Relaxed structures from a DFT study of Be on Hf's site in HfO2 (P21/c)

They can include metastable forms and reference structures, such as a clean host or a free molecule. Learned potentials proposed many of the starting structures, and made any amorphous part.

A periodic cell (BeHf23O48, charge -2), relaxed in r2SCAN:
72
Lattice="5.9776 -5.1817 -5.2301 5.9776 5.1817 -5.2301 3.3847 0 10.4407" pbc="T T T"
O 8.407 0.827 -7.012
Hf 10.205 -0.207 -6.792
Hf 7.282 -2.857 -6.293
Hf 7.26 2.403 -6.305
O 8.993 -1.719 -6.015
O 10.838 1.24 -5.294
O 6.136 3.83 -5.248
O 6.223 -1.269 -5.104
O 11.338 -1.26 -5.094
O 8.054 -3.475 -4.433
O 8.014 1.76 -4.395
Hf 9.749 -2.349 -4.167
Hf 9.736 2.826 -4.148
Hf 6.849 0.209 -3.719
Hf 11.966 0.217 -3.695
O 8.588 -0.855 -3.426
O 5.294 1.28 -2.757
O 10.391 1.35 -2.725
O 5.126 -3.761 -2.595
O 5.839 -1.332 -2.505
O 10.88 -1.32 -2.493
O 5.64 3.727 -2.436
O 7.683 -4.254 -1.92
O 2.514 0.85 -1.82
O 7.607 0.877 -1.815
O 12.719 0.89 -1.842
Hf 4.226 -0.246 -1.55
Hf 9.305 -0.219 -1.526
Hf 14.473 -0.213 -1.517
Hf 6.408 -2.858 -1.134
Hf 6.405 2.37 -1.115
O 3.046 -1.748 -0.819
O 8.137 -1.722 -0.818
O 8.141 3.472 -0.826
O 4.865 1.245 -0.138
O 9.96 1.253 -0.121
O 5.353 -1.268 0.105
O 10.434 -1.26 0.123
O 7.202 -3.521 0.744
O 7.174 1.712 0.799
O 12.269 1.707 0.798
Hf 8.884 -2.39 1.068
Hf 8.883 2.811 1.08
Hf 5.998 0.219 1.51
Hf 11.095 0.215 1.541
O 7.696 -0.901 1.799
O 12.785 -0.871 1.789
O 2.704 -0.757 1.77
Be 1.846 0.533 1.768
O 7.706 4.29 1.813
O 9.582 -3.876 2.431
O 9.502 1.342 2.486
O 4.451 1.351 2.474
O 9.996 -1.363 2.73
O 4.936 -1.335 2.741
O 10.055 3.844 2.671
O 6.749 0.881 3.397
Hf 3.38 -0.235 3.722
Hf 8.452 -0.244 3.707
Hf 5.578 -2.821 4.145
Hf 5.581 2.382 4.134
O 7.241 -1.685 4.429
O 7.2 3.537 4.427
O 8.992 -3.811 4.947
O 4.016 1.25 5.084
O 9.104 1.214 5.098
O 4.481 -1.263 5.334
O 6.338 1.715 6.005
Hf 8.084 -2.47 6.313
Hf 8.07 2.866 6.301
Hf 5.185 0.206 6.729
O 6.881 -0.91 7.023

A periodic cell (BeHf23O48), relaxed in r2SCAN:
72
Lattice="5.9776 -5.1817 -5.2301 5.9776 5.1817 -5.2301 3.3847 0 10.4407" pbc="T T T"
O 8.417 0.821 -7.017
Hf 10.203 -0.172 -6.779
Hf 7.303 2.384 -6.314
O 8.958 -1.829 -5.91
O 10.861 1.239 -5.282
O 11.329 -1.254 -5.115
O 6.264 -1.235 -5.148
O 6.287 3.962 -5.054
O 8.075 1.67 -4.467
Hf 4.739 -2.438 -4.131
Hf 9.87 -2.316 -4.126
Hf 9.76 2.783 -4.145
Hf 6.87 0.222 -3.726
Hf 12.033 0.247 -3.707
Be 7.037 4.641 -3.698
O 7.424 -4.024 -3.556
O 8.58 -0.931 -3.408
O 10.452 1.344 -2.723
O 5.321 1.374 -2.743
O 5.021 -3.707 -2.527
O 5.821 -1.274 -2.531
O 10.933 -1.312 -2.519
O 5.845 3.916 -2.522
O 7.739 -4.085 -2.081
O 7.663 0.943 -1.864
O 12.804 0.967 -1.891
O 2.474 0.885 -1.779
Hf 4.188 -0.207 -1.551
Hf 9.331 -0.194 -1.544
Hf 14.509 -0.166 -1.513
Hf 6.351 -2.774 -1.148
Hf 6.458 2.399 -1.125
O 3.047 -1.717 -0.796
O 8.108 -1.64 -0.818
O 8.108 3.58 -0.752
O 4.866 1.27 -0.141
O 9.996 1.281 -0.135
O 5.356 -1.263 0.09
O 10.466 -1.239 0.079
O 7.274 -3.583 0.593
O 7.203 1.711 0.749
O 12.341 1.684 0.764
Hf 8.884 -2.367 0.984
Hf 8.899 2.843 1.082
Hf 6.026 0.225 1.476
Hf 11.12 0.241 1.503
O 7.684 -0.925 1.807
O 2.532 -1.064 1.907
O 12.79 -0.92 1.865
O 7.716 4.285 1.86
O 9.579 -3.841 2.371
O 4.453 1.343 2.431
O 9.546 1.351 2.464
O 4.927 -1.307 2.715
O 9.996 -1.32 2.66
O 10.05 3.867 2.725
O 6.776 0.927 3.354
Hf 3.378 -0.236 3.636
Hf 8.448 -0.199 3.687
Hf 10.6 -2.74 3.977
Hf 5.608 -2.789 4.143
Hf 5.62 2.397 4.128
O 7.264 -1.642 4.449
O 7.309 3.55 4.457
O 9.114 -3.76 4.933
O 4.041 1.272 5.02
O 9.108 1.281 5.088
O 4.492 -1.247 5.328
O 6.349 1.729 5.997
Hf 8.074 2.872 6.31
Hf 5.187 0.216 6.705
O 6.878 -0.883 7.025

A periodic cell (BeHf23O48, charge +2), relaxed in r2SCAN:
72
Lattice="5.9776 -5.1817 -5.2301 5.9776 5.1817 -5.2301 3.3847 0 10.4407" pbc="T T T"
Be 12.109 -0.115 -8.839
O 8.486 0.923 -6.999
Hf 10.141 -0.282 -6.744
Hf 7.314 2.414 -6.261
O 8.98 -1.78 -5.916
O 10.85 1.252 -5.387
O 11.363 -1.263 -5.127
O 6.225 -1.241 -5.115
O 6.105 4.087 -4.967
O 8.117 -3.568 -4.285
O 8.052 1.811 -4.322
Hf 9.897 2.62 -4.237
Hf 9.89 -2.351 -4.1
Hf 6.895 0.202 -3.701
Hf 12.084 0.162 -3.715
O 8.626 -0.883 -3.427
O 5.345 -3.987 -2.79
O 10.488 1.264 -2.757
O 5.329 1.308 -2.727
O 5.804 -1.368 -2.536
O 10.957 -1.362 -2.507
O 5.771 3.85 -2.497
O 7.815 -4.248 -2.009
O 12.8 0.913 -1.89
O 7.637 0.841 -1.805
O 2.531 0.9 -1.795
Hf 4.222 -0.213 -1.523
Hf 9.35 -0.24 -1.539
Hf 14.49 -0.194 -1.489
Hf 6.425 -2.789 -1.176
Hf 6.476 2.366 -1.129
O 8.169 -1.765 -0.855
O 8.181 3.521 -0.901
O 3 -1.6 -0.611
O 4.907 1.245 -0.113
O 9.998 1.252 -0.144
O 5.43 -1.318 0.059
O 10.458 -1.274 0.114
O 7.267 -3.614 0.595
O 12.327 1.636 0.741
O 7.219 1.712 0.76
Hf 8.9 -2.402 1.048
Hf 8.928 2.776 1.09
Hf 6.044 0.216 1.475
Hf 11.106 0.204 1.525
O 7.678 -0.963 1.812
O 1.832 0.494 1.784
O 7.769 4.258 1.819
O 12.769 -0.951 1.876
O 9.587 -3.869 2.437
O 4.453 1.295 2.491
O 9.552 1.319 2.475
O 4.687 -1.351 2.604
O 10.01 -1.348 2.722
O 10.059 3.837 2.786
O 6.759 0.863 3.357
Hf 8.465 -0.222 3.701
Hf 3.513 -0.211 3.825
Hf 5.611 -2.863 4.138
Hf 10.62 -2.814 4.077
Hf 5.635 2.371 4.137
O 7.229 -1.662 4.448
O 7.296 3.476 4.433
O 9.066 -3.786 4.972
O 4.064 1.243 5.113
O 9.164 1.29 5.1
O 4.527 -1.274 5.352
O 6.368 1.649 5.991
Hf 8.077 -2.441 6.28
Hf 8.033 2.786 6.314
Hf 5.202 0.193 6.788
O 6.845 -0.971 7.113

A periodic cell (BeHf23O48, charge -1, atomic moments summing to 0.8 μB), relaxed in r2SCAN:
72
Lattice="5.9776 -5.1817 -5.2301 5.9776 5.1817 -5.2301 3.3847 0 10.4407" pbc="T T T"
O 8.441 0.873 -7.021
Hf 10.214 -0.212 -6.763
Hf 7.264 -2.845 -6.322
Hf 7.303 2.398 -6.32
O 8.951 -1.723 -5.983
O 10.828 1.241 -5.277
O 11.28 -1.299 -5.061
O 6.213 -1.224 -5.104
O 6.383 4.106 -5.076
O 8.011 -3.725 -4.509
O 8.054 1.719 -4.426
Hf 9.667 -2.444 -4.167
Hf 9.75 2.801 -4.119
Hf 4.731 2.911 -4.1
Hf 6.865 0.226 -3.712
Hf 11.943 0.171 -3.694
O 8.547 -0.944 -3.389
O 5.309 1.301 -2.766
O 10.392 1.326 -2.719
O 5.159 -3.752 -2.579
O 5.811 -1.296 -2.501
O 10.892 -1.332 -2.466
O 5.655 3.751 -2.398
O 2.514 0.883 -1.861
O 12.729 0.91 -1.87
O 7.626 0.894 -1.833
O 7.63 -4.254 -1.612
Hf 4.215 -0.214 -1.565
Hf 9.31 -0.229 -1.519
Hf 14.481 -0.155 -1.535
Hf 6.329 -2.777 -1.098
Hf 6.42 2.37 -1.095
O 3.043 -1.693 -0.779
O 8.112 -1.68 -0.773
O 8.142 3.471 -0.802
O 4.867 1.236 -0.142
O 9.974 1.254 -0.119
O 5.346 -1.27 0.127
O 10.462 -1.256 0.127
O 7.217 -3.539 0.729
O 7.187 1.698 0.796
O 12.287 1.706 0.787
Be 1.55 -0.102 0.928
Hf 8.9 -2.364 1.058
Hf 8.887 2.82 1.086
Hf 6.002 0.225 1.516
Hf 11.104 0.228 1.536
O 2.593 -0.851 1.813
O 7.683 -0.918 1.831
O 12.795 -0.872 1.82
O 7.696 4.287 1.824
O 9.586 -3.865 2.409
O 4.434 1.315 2.47
O 9.527 1.34 2.481
O 4.913 -1.347 2.726
O 9.994 -1.339 2.725
O 10.038 3.854 2.71
O 6.766 0.915 3.386
Hf 3.364 -0.239 3.682
Hf 8.456 -0.217 3.714
Hf 5.626 2.4 4.149
Hf 5.581 -2.81 4.151
O 7.222 -1.641 4.443
O 7.353 3.534 4.46
O 8.96 -3.744 4.917
O 4.059 1.268 5.058
O 9.13 1.324 5.087
O 4.473 -1.255 5.332
O 6.381 1.745 6.011
Hf 8.083 -2.447 6.316
Hf 5.196 0.229 6.701
O 6.86 -0.909 7.029

A periodic cell (BeHf23O48, charge +1, atomic moments summing to 0.9 μB), relaxed in r2SCAN:
72
Lattice="5.9776 -5.1817 -5.2301 5.9776 5.1817 -5.2301 3.3847 0 10.4407" pbc="T T T"
O 8.465 0.845 -7.034
Hf 10.2 -0.205 -6.779
Hf 7.311 2.392 -6.321
O 8.975 -1.816 -5.908
O 10.847 1.262 -5.318
O 6.27 -1.233 -5.158
O 11.369 -1.223 -5.134
O 6.281 3.93 -5.043
O 8.069 1.681 -4.461
Hf 9.752 2.787 -4.153
Hf 9.95 -2.27 -4.142
Hf 6.88 0.214 -3.733
Hf 12.054 0.268 -3.708
Be 6.962 4.469 -3.642
O 7.177 -4.171 -3.355
O 8.588 -0.959 -3.411
O 5.323 1.348 -2.75
O 10.453 1.346 -2.737
O 5.117 -3.741 -2.587
O 5.808 -1.282 -2.539
O 10.962 -1.298 -2.527
O 5.853 3.865 -2.522
O 7.682 -4.125 -2.007
O 7.67 0.922 -1.868
O 12.808 0.964 -1.881
O 2.473 0.9 -1.778
Hf 4.18 -0.186 -1.565
Hf 9.348 -0.196 -1.55
Hf 14.51 -0.162 -1.501
Hf 6.337 -2.708 -1.095
Hf 6.479 2.371 -1.129
O 3.058 -1.716 -0.806
O 8.115 -1.646 -0.823
O 8.13 3.555 -0.771
O 4.87 1.288 -0.142
O 10.005 1.28 -0.14
O 5.352 -1.243 0.091
O 10.473 -1.239 0.072
O 7.252 -3.527 0.632
O 7.2 1.726 0.76
O 12.351 1.691 0.752
Hf 8.893 -2.35 0.993
Hf 8.902 2.845 1.085
Hf 6.023 0.237 1.483
Hf 11.134 0.247 1.494
O 7.69 -0.899 1.795
O 7.738 4.313 1.845
O 2.529 -1.016 1.884
O 12.804 -0.924 1.863
O 9.576 -3.823 2.376
O 4.417 1.356 2.42
O 9.566 1.357 2.462
O 4.927 -1.303 2.706
O 10.004 -1.299 2.652
O 10.053 3.88 2.733
O 6.759 0.929 3.353
Hf 3.408 -0.258 3.651
Hf 8.447 -0.177 3.672
Hf 10.598 -2.727 3.959
Hf 5.608 -2.793 4.133
Hf 5.61 2.404 4.13
O 7.269 -1.634 4.434
O 7.31 3.541 4.447
O 9.147 -3.755 4.953
O 4.02 1.267 5.014
O 9.113 1.275 5.08
O 4.497 -1.247 5.322
O 6.331 1.726 5.992
Hf 8.099 -2.393 6.269
Hf 8.055 2.836 6.295
Hf 5.165 0.219 6.708
O 6.866 -0.87 7.019

A periodic cell (BeHf23O48, charge +1, atomic moments summing to 0.9 μB), relaxed in r2SCAN:
72
Lattice="5.9776 -5.1817 -5.2301 5.9776 5.1817 -5.2301 3.3847 0 10.4407" pbc="T T T"
O 8.475 0.865 -7
Hf 10.124 -0.279 -6.747
Hf 7.271 2.433 -6.296
O 8.985 -1.787 -5.952
O 10.843 1.23 -5.342
O 6.159 3.838 -5.246
O 6.241 -1.284 -5.119
O 11.363 -1.269 -5.133
O 8.087 -3.585 -4.356
O 8.036 1.812 -4.326
Hf 9.871 2.63 -4.247
Hf 9.891 -2.346 -4.129
Hf 6.879 0.192 -3.708
Hf 12.065 0.188 -3.694
O 8.616 -0.905 -3.448
Be 6.541 -5.027 -2.836
O 5.36 -3.904 -2.7
O 10.453 1.281 -2.739
O 5.339 1.357 -2.732
O 5.827 -1.354 -2.526
O 10.947 -1.354 -2.522
O 5.848 3.896 -2.502
O 7.618 0.796 -1.792
O 2.519 0.864 -1.797
O 12.752 0.864 -1.835
O 7.555 -4.482 -1.651
Hf 4.236 -0.224 -1.548
Hf 9.355 -0.236 -1.543
Hf 14.509 -0.219 -1.524
Hf 6.463 -2.792 -1.108
Hf 6.486 2.358 -1.125
O 8.217 -1.804 -0.87
O 8.23 3.403 -0.92
O 3.045 -1.679 -0.715
O 4.883 1.241 -0.113
O 9.999 1.247 -0.134
O 5.415 -1.291 0.066
O 10.466 -1.256 0.115
O 7.17 -3.436 0.804
O 7.182 1.736 0.786
O 12.309 1.685 0.766
Hf 8.9 -2.378 1.075
Hf 8.932 2.785 1.052
O 1.923 0.314 1.351
Hf 6.008 0.218 1.489
Hf 11.124 0.214 1.525
O 7.7 -0.879 1.779
O 7.78 4.303 1.766
O 12.811 -0.925 1.852
O 9.599 -3.864 2.426
O 4.389 1.32 2.501
O 9.547 1.329 2.476
O 4.632 -1.319 2.579
O 10.006 -1.346 2.715
O 10.091 3.834 2.662
O 6.718 0.854 3.378
Hf 8.45 -0.218 3.696
Hf 3.403 -0.147 3.811
Hf 5.59 -2.841 4.128
Hf 10.611 -2.834 4.057
Hf 5.616 2.383 4.157
O 7.244 -1.689 4.405
O 7.24 3.515 4.419
O 9.048 -3.814 4.94
O 9.147 1.212 5.099
O 4.035 1.257 5.127
O 4.525 -1.247 5.296
O 6.379 1.694 5.997
Hf 8.103 -2.466 6.273
Hf 8.097 2.851 6.267
Hf 5.219 0.193 6.745
O 6.901 -0.924 7.043

A periodic cell (BeHf23O48), relaxed in r2SCAN:
72
Lattice="5.9776 -5.1817 -5.2301 5.9776 5.1817 -5.2301 3.3847 0 10.4407" pbc="T T T"
O 8.43 0.786 -6.994
Hf 10.229 -0.147 -6.796
Hf 7.304 2.391 -6.314
O 9.007 -1.824 -5.919
O 10.865 1.256 -5.275
O 6.161 3.823 -5.286
O 6.258 -1.292 -5.116
O 11.396 -1.216 -5.14
O 6.965 -3.969 -4.498
O 8.059 1.721 -4.424
Hf 4.678 -2.362 -4.059
Hf 9.969 -2.269 -4.142
Hf 9.742 2.851 -4.14
Hf 6.888 0.209 -3.723
Hf 12.031 0.288 -3.685
O 8.605 -0.943 -3.426
O 5.34 1.39 -2.739
O 10.449 1.366 -2.712
O 5.046 -3.703 -2.55
O 5.901 3.951 -2.562
O 5.832 -1.276 -2.501
O 10.959 -1.288 -2.519
O 7.574 -4.313 -1.916
O 2.509 0.89 -1.792
O 7.657 0.889 -1.842
O 12.813 0.928 -1.827
Hf 4.224 -0.196 -1.522
Hf 9.344 -0.211 -1.538
Hf 6.418 -2.827 -1.131
Hf 6.482 2.397 -1.147
O 3.064 -1.727 -0.824
O 8.163 -1.711 -0.834
O 8.183 3.482 -0.83
O 4.867 1.301 -0.127
O 10 1.266 -0.131
O 5.355 -1.228 0.104
O 10.471 -1.238 0.098
O 7.228 -3.47 0.744
O 7.191 1.728 0.756
O 12.303 1.731 0.809
Hf 8.904 -2.362 1.044
Hf 8.933 2.801 1.042
Hf 6.027 0.223 1.5
Hf 11.141 0.225 1.523
O 2.577 -0.851 1.812
O 7.724 -0.873 1.793
O 12.835 -0.903 1.839
O 7.729 4.279 1.798
Be 1.15 -0.123 2.039
O 9.57 -3.847 2.468
O 9.55 1.338 2.475
O 4.431 1.382 2.456
O 10.084 3.837 2.64
O 4.927 -1.297 2.712
O 10.035 -1.341 2.702
O 6.755 0.885 3.391
Hf 8.505 4.877 3.642
Hf 3.353 -0.185 3.661
Hf 8.469 -0.216 3.695
Hf 5.602 -2.783 4.142
Hf 10.672 -2.776 4.055
Hf 5.591 2.377 4.148
O 7.314 -1.705 4.437
O 7.219 3.522 4.423
O 9.093 -3.895 5.096
O 9.124 1.209 5.103
O 4.01 1.272 5.088
O 4.517 -1.234 5.305
O 6.348 1.727 6.005
Hf 8.1 2.869 6.271
Hf 5.17 0.229 6.722
O 6.887 -0.843 7.033

A periodic cell (BeHf23O48, charge -1, atomic moments summing to 0.8 μB), relaxed in r2SCAN:
72
Lattice="5.9776 -5.1817 -5.2301 5.9776 5.1817 -5.2301 3.3847 0 10.4407" pbc="T T T"
O 8.44 0.845 -6.996
Hf 10.233 -0.165 -6.787
Hf 7.277 -2.827 -6.255
Hf 7.278 2.373 -6.303
O 9.021 -1.698 -6.05
O 10.814 1.253 -5.272
O 6.197 -1.232 -5.091
O 11.341 -1.24 -5.14
O 6.242 3.914 -5.043
O 8.056 -3.412 -4.443
O 8.008 1.731 -4.404
Hf 9.714 -2.357 -4.162
Hf 9.741 2.805 -4.121
Hf 6.825 0.224 -3.688
Hf 11.949 0.214 -3.683
Be 6.946 4.296 -3.655
O 8.567 -0.841 -3.412
O 5.263 1.349 -2.716
O 10.382 1.35 -2.702
O 5.116 -3.728 -2.576
O 5.803 -1.28 -2.487
O 10.88 -1.314 -2.484
O 5.854 3.829 -2.54
O 2.488 0.878 -1.798
O 7.596 0.899 -1.801
O 12.693 0.893 -1.814
O 7.61 -4.247 -1.67
Hf 4.186 -0.225 -1.522
Hf 9.3 -0.204 -1.51
Hf 14.44 -0.159 -1.491
Hf 6.371 -2.795 -1.102
Hf 6.412 2.373 -1.062
O 3.019 -1.727 -0.784
O 8.123 -1.681 -0.785
O 8.123 3.475 -0.766
O 4.854 1.256 -0.111
O 9.945 1.26 -0.099
O 10.459 -1.251 0.127
O 5.314 -1.247 0.136
O 7.162 -3.461 0.806
O 7.16 1.72 0.822
O 12.252 1.723 0.812
Hf 8.887 -2.372 1.086
Hf 8.869 2.825 1.115
Hf 5.973 0.223 1.539
Hf 11.095 0.217 1.545
O 7.683 -0.887 1.823
O 12.826 -0.863 1.809
O 7.697 4.325 1.83
O 2.482 -0.964 1.869
O 9.546 -3.871 2.452
O 4.414 1.343 2.494
O 9.527 1.339 2.504
O 4.873 -1.316 2.726
O 9.994 -1.339 2.734
O 10.011 3.854 2.755
O 6.736 0.896 3.411
Hf 3.278 -0.199 3.684
Hf 8.435 -0.231 3.717
Hf 5.553 2.381 4.131
Hf 5.541 -2.788 4.165
O 7.213 -1.665 4.441
O 7.282 3.487 4.429
O 8.968 -3.786 4.982
O 3.998 1.269 5.095
O 9.082 1.264 5.109
O 4.449 -1.252 5.361
O 6.298 1.719 6.021
Hf 8.057 -2.443 6.331
Hf 7.996 2.821 6.301
Hf 5.136 0.207 6.747
O 6.843 -0.888 7.047

A periodic cell (BeHf23O48, charge -1, atomic moments summing to 0.8 μB), relaxed in r2SCAN:
72
Lattice="5.9776 -5.1817 -5.2301 5.9776 5.1817 -5.2301 3.3847 0 10.4407" pbc="T T T"
O 8.436 0.843 -7.042
Hf 10.204 -0.165 -6.807
Hf 7.273 -2.819 -6.357
Hf 7.265 2.409 -6.332
O 9.038 -1.719 -6.062
O 10.829 1.246 -5.317
O 6.152 3.845 -5.269
O 11.372 -1.251 -5.161
O 6.244 -1.267 -5.132
O 8.049 -3.439 -4.434
O 8.025 1.718 -4.442
Hf 9.814 -2.338 -4.198
Hf 9.725 2.821 -4.158
Hf 6.838 0.216 -3.737
Hf 11.992 0.234 -3.724
O 8.575 -0.9 -3.471
Be 7.131 4.832 -2.914
O 10.391 1.339 -2.751
O 5.311 1.375 -2.756
O 5.134 -3.747 -2.633
O 5.835 -1.304 -2.523
O 10.897 -1.319 -2.537
O 5.879 3.889 -2.544
O 12.728 0.902 -1.872
O 7.539 -4.431 -1.827
O 2.515 0.872 -1.807
O 7.619 0.86 -1.841
Hf 4.227 -0.245 -1.563
Hf 9.326 -0.222 -1.554
Hf 14.486 -0.197 -1.544
Hf 6.41 -2.855 -1.156
Hf 6.447 2.362 -1.119
O 8.165 -1.763 -0.881
O 3.034 -1.72 -0.815
O 8.173 3.451 -0.828
O 4.868 1.253 -0.152
O 9.976 1.254 -0.149
O 5.343 -1.265 0.082
O 10.451 -1.251 0.088
O 7.19 -3.476 0.742
O 7.181 1.713 0.76
O 12.282 1.714 0.762
Hf 8.893 -2.384 1.03
Hf 8.9 2.822 1.054
Hf 6.006 0.214 1.483
Hf 11.114 0.221 1.507
O 7.711 -0.883 1.757
O 12.836 -0.873 1.788
O 7.718 4.299 1.788
O 2.53 -0.929 1.866
O 9.593 -3.864 2.396
O 4.431 1.336 2.446
O 9.532 1.342 2.457
O 10.067 3.855 2.646
O 4.916 -1.323 2.689
O 10.008 -1.339 2.691
O 6.755 0.898 3.355
Hf 3.393 -0.205 3.679
Hf 8.452 -0.229 3.67
Hf 5.581 -2.811 4.112
Hf 5.587 2.387 4.108
O 7.243 -1.664 4.398
O 7.215 3.538 4.401
O 9.013 -3.79 4.915
O 9.097 1.221 5.074
O 4.017 1.269 5.053
O 4.494 -1.242 5.298
O 6.344 1.718 5.976
Hf 8.076 2.878 6.239
Hf 8.089 -2.462 6.275
Hf 5.189 0.208 6.703
O 6.891 -0.886 7.011

A periodic cell (BeHf47O96, charge -2), relaxed in r2SCAN:
144
Lattice="-4.249 10.3634 -5.2171 -4.249 -10.3634 -5.2171 -6.8419 0 10.4537" pbc="T T T"
O -8.809 -1.461 -7.652
O -6.778 0.926 -7.137
O -6.847 -4.304 -7.038
Hf -10.203 -0.205 -6.791
Hf -8.045 2.33 -6.356
Hf -8.051 -2.815 -6.326
O -6.317 -1.714 -6.031
O -6.313 3.463 -6.03
O -4.597 -8.992 -5.469
O -4.487 -3.925 -5.34
O -9.591 1.238 -5.286
O -4.466 1.242 -5.337
O -4.48 6.392 -5.337
O -9.103 -1.263 -5.076
O -7.258 1.662 -4.47
O -7.282 -3.471 -4.408
O -7.274 6.893 -4.414
Hf -5.577 2.791 -4.151
Hf -5.516 -7.642 -4.124
Hf -10.674 -2.367 -4.14
Hf -5.576 -2.383 -4.127
Hf -5.52 8.045 -4.133
Hf -8.434 -4.982 -3.691
Hf -3.353 -4.97 -3.699
Hf -8.47 0.211 -3.692
Hf -3.332 0.211 -3.677
Hf -8.451 5.403 -3.705
Hf -3.35 5.392 -3.707
O -6.728 -6.073 -3.407
O -11.845 -0.871 -3.405
O -6.752 -0.885 -3.408
O -6.762 4.273 -3.412
O -4.919 6.45 -2.751
O -10.02 -3.854 -2.726
O -4.917 -3.849 -2.729
O -10.031 1.334 -2.708
O -4.929 1.321 -2.737
O -5.076 -8.931 -2.594
O -4.382 -6.49 -2.497
O -9.548 -1.338 -2.473
O -4.446 -1.34 -2.491
O -9.548 3.84 -2.489
O -4.435 3.826 -2.503
O -7.712 -4.321 -1.797
O -2.594 -4.298 -1.813
O -12.824 0.865 -1.804
O -7.712 0.879 -1.81
O -2.62 0.868 -1.812
O -7.713 6.044 -1.808
Hf -5.988 -5.421 -1.537
Hf -11.121 -0.222 -1.51
Hf -6.001 -0.221 -1.525
Hf -5.99 4.958 -1.536
Hf -8.9 -2.82 -1.079
Hf -3.768 -2.807 -1.071
Hf -8.893 2.371 -1.08
Hf -3.767 2.372 -1.084
Hf -8.875 7.558 -1.082
O -7.177 -6.907 -0.798
O -12.28 -1.736 -0.803
O -7.189 -1.723 -0.802
O -2.141 -1.664 -0.791
O -7.18 3.458 -0.802
O -2.1 3.497 -0.804
O -7.184 8.648 -0.791
O -10.467 -3.926 -0.108
O -5.354 -3.934 -0.117
O -10.454 1.254 -0.108
O -5.358 1.257 -0.124
O -10.457 6.437 -0.111
O -5.348 6.433 -0.126
O -4.861 -6.45 0.109
O -9.979 -6.437 0.129
O -9.978 -1.26 0.138
O -4.89 -1.257 0.12
O -9.967 3.929 0.124
O -4.873 3.927 0.116
O -8.144 -8.641 0.806
O -8.154 -3.471 0.811
O -13.276 -3.437 0.835
O -13.237 1.709 0.814
O -8.149 1.716 0.811
O -3.055 1.726 0.806
O -8.145 6.899 0.811
Hf -6.425 -7.561 1.085
Hf -6.437 -2.383 1.086
Hf -11.575 -2.345 1.102
Hf -11.544 2.827 1.086
Hf -6.431 2.809 1.085
Hf -9.337 -4.969 1.537
Hf -9.329 0.218 1.535
Hf -4.213 0.217 1.523
Hf -9.324 5.411 1.546
O -7.611 -6.055 1.812
O -7.614 -0.878 1.808
O -2.524 -0.863 1.79
O -12.625 -0.754 1.787
Be -13.485 0.538 1.778
O -12.71 4.325 1.812
O -7.609 4.31 1.808
O -5.776 -3.855 2.49
O -10.892 -3.839 2.502
O -5.801 1.333 2.485
O -10.868 1.356 2.506
O -10.897 6.531 2.504
O -10.415 -6.529 2.745
O -5.308 -1.348 2.722
O -5.296 3.841 2.729
O -10.403 3.858 2.74
O -10.383 9.038 2.691
O -10.395 -1.332 2.768
O -8.579 -4.314 3.422
O -3.511 0.841 3.422
O -8.576 0.865 3.425
O -8.586 6.043 3.429
Hf -11.988 -5.418 3.718
Hf -6.864 -5.408 3.7
Hf -11.956 -0.237 3.745
Hf -6.858 -0.222 3.694
Hf -11.982 4.958 3.713
Hf -6.872 4.971 3.698
Hf -9.755 -2.82 4.149
Hf -9.75 2.374 4.144
Hf -4.636 2.361 4.129
Hf -9.786 -8.038 4.177
Hf -9.795 7.596 4.158
O -8.043 -6.897 4.432
O -8.041 -1.72 4.422
O -8.032 3.453 4.418
O -6.206 1.254 5.093
O -10.914 9.009 5.218
O -5.725 -1.257 5.324
O -10.835 3.896 5.349
O -10.833 -6.429 5.352
O -10.839 -1.271 5.368
O -9.009 -3.463 6.031
O -9.003 1.711 6.033
Hf -7.292 -2.365 6.312
Hf -7.285 2.801 6.317
Hf -5.069 0.213 6.737
O -8.471 -0.883 7.048
O -8.466 4.305 7.028
O -6.621 1.319 7.684
Hf -7.699 -0.216 8.969
